Crystal record: ScRhCu2 (I4/mmm)

The starting structure is a calculated one from the Alexandria database (agm003178065).

The geometry is from r2SCAN (VASP, 500 eV cutoff) under symmetry constraints. Single-point runs followed with the hybrid HSE06 (VASP) and LDA+SOC (GPAW). Values from PBEsol (VASP) follow a separate relaxation.

Computing times, on virtual CPUs of a shared Intel Xeon server
Method | k-points | One run
r2SCAN (VASP) | 11×11×11 | not given
r2SCAN (GPAW) | 11×11×11 | 5.3 min on 8 CPUs
PBEsol (VASP) | 11×11×11 | not given
LDA+SOC (GPAW) | 11×11×11 | 3.3 min on 2 CPUs
r2SCAN-L (VASP) | 11×11×11 | not given
HSE06 (VASP) | 10×10×10 | not given
HSEsol (VASP) | 10×10×10 | not given
One run is the wall time to compute the 4-atom cell from scratch, at fixed geometry with those k-points, plus any analysis of its bands, orbitals and charges, which differs between methods. HSE06 (VASP) takes its exact exchange from every second k-point along each axis. HSEsol (VASP) takes its exact exchange from every second k-point along each axis.

The Fermi velocity is from interpolated bands, which at times puts it 10 to 20% too low. HSE06 tends to make a metal's bands too wide and its moments too large, so a GGA is often nearer to measurement. The density of states is a broadened average over interpolated bands, and can be 20% or more from the value at the Fermi level itself.

The crystal is tetragonal, I4/mmm (No. 139), with a = 3.685 Å, c = 8.251 Å. Its sites are Sc 2a (0, 0, 0); Cu 4d (0, 1/2, 1/4); Rh 2b (0, 0, 1/2).

Property | Method and value
Formation energy (eV/atom) | r2SCAN gives −0.470, PBEsol gives −0.443
Volume per atom (Å³) | r2SCAN gives 14.01, PBEsol gives 13.71
Bulk modulus (GPa) | PBEsol gives 153
Density of states at E_F (states/eV per atom) | r2SCAN gives 0.30, HSE06 gives 0.25, PBEsol gives 0.31, LDA+SOC gives 0.33
Shear modulus (GPa) | PBEsol gives 66
Debye temperature from elasticity (K) | PBEsol gives 390
Highest phonon at Γ (cm⁻¹) | PBEsol gives 261
Mean Fermi velocity (10⁵ m/s) | r2SCAN gives 4.9, HSE06 gives 6.3, PBEsol gives 4.6, LDA+SOC gives 4.5

It has no band gap in r2SCAN. It has none in HSE06 or HSEsol either.

At 0 K, PBEsol finds no imaginary vibration at the zone centre.